Relaxed structures: Cd2Zn4S5Se

In Cd2Zn4S5Se, one Cd atom in 6 (next to 1 S and 3 Se) was replaced by Cu or Ag. All runs used one cell of 36 atoms, in which the atoms and the lattice relaxed.

Cd2Zn4S5Se (P3m1), relaxed in PBEsol (Quantum ESPRESSO):
{"group": "P3m1", "cell": {"a": 3.899, "c": 19.483}, "sites": [["Cd", "1a", 0, 0, 0.3183], ["Cd", "1c", "2/3", "1/3", 0.499], ["S", "1a", 0, 0, 0.1896], ["S", "1b", "1/3", "2/3", 0.0339], ["S", "1b", "1/3", "2/3", 0.722], ["S", "1c", "2/3", "1/3", 0.3715], ["S", "1c", "2/3", "1/3", 0.8777], ["Se", "1a", 0, 0, 0.5615], ["Zn", "1a", 0, 0, 0.6859], ["Zn", "1b", "1/3", "2/3", 0.1528], ["Zn", "1b", "1/3", "2/3", 0.841], ["Zn", "1c", "2/3", "1/3", 0.9968]]}

Cu substituting for Cd (next to 1 S and 3 Se) in Cd2Zn4S5Se (P3m1), 1 in 6, relaxed in PBEsol (Quantum ESPRESSO):
{"group": "P31m", "cell": {"a": 6.697, "c": 19.383}, "sites": [["Cd", "2b", "1/3", "2/3", 0.4996], ["Cd", "3c", 0, 0.6785, 0.3216], ["Cu", "1a", 0, 0, 0.4992], ["S", "1a", 0, 0, 0.3844], ["S", "1a", 0, 0, 0.8767], ["S", "2b", "1/3", "2/3", 0.3721], ["S", "2b", "1/3", "2/3", 0.877], ["S", "3c", 0, 0.3335, 0.0347], ["S", "3c", 0, 0.3349, 0.7196], ["S", "3c", 0, 0.6677, 0.1921], ["Se", "3c", 0, 0.6929, 0.5568], ["Zn", "1a", 0, 0, 0.9967], ["Zn", "2b", "1/3", "2/3", 0.9968], ["Zn", "3c", 0, 0.3337, 0.1544], ["Zn", "3c", 0, 0.3338, 0.8393], ["Zn", "3c", 0, 0.6679, 0.6821]]}

Ag substituting for Cd (next to 1 S and 3 Se) in Cd2Zn4S5Se (P3m1), 1 in 6, relaxed in PBEsol (Quantum ESPRESSO):
{"group": "P31m", "cell": {"a": 6.7, "c": 19.598}, "sites": [["Ag", "1a", 0, 0, 0.5111], ["Cd", "2b", "1/3", "2/3", 0.4989], ["Cd", "3c", 0, 0.3362, 0.6821], ["S", "1a", 0, 0, 0.122], ["S", "1a", 0, 0, 0.6321], ["S", "2b", "1/3", "2/3", 0.1216], ["S", "2b", "1/3", "2/3", 0.6259], ["S", "3c", 0, 0.3346, 0.8102], ["S", "3c", 0, 0.6663, 0.2773], ["S", "3c", 0, 0.667, 0.9658], ["Se", "3c", 0, 0.3165, 0.4384], ["Zn", "1a", 0, 0, 0.0034], ["Zn", "2b", "1/3", "2/3", 0.003], ["Zn", "3c", 0, 0.3336, 0.3142], ["Zn", "3c", 0, 0.6663, 0.1588], ["Zn", "3c", 0, 0.6675, 0.8474]]}
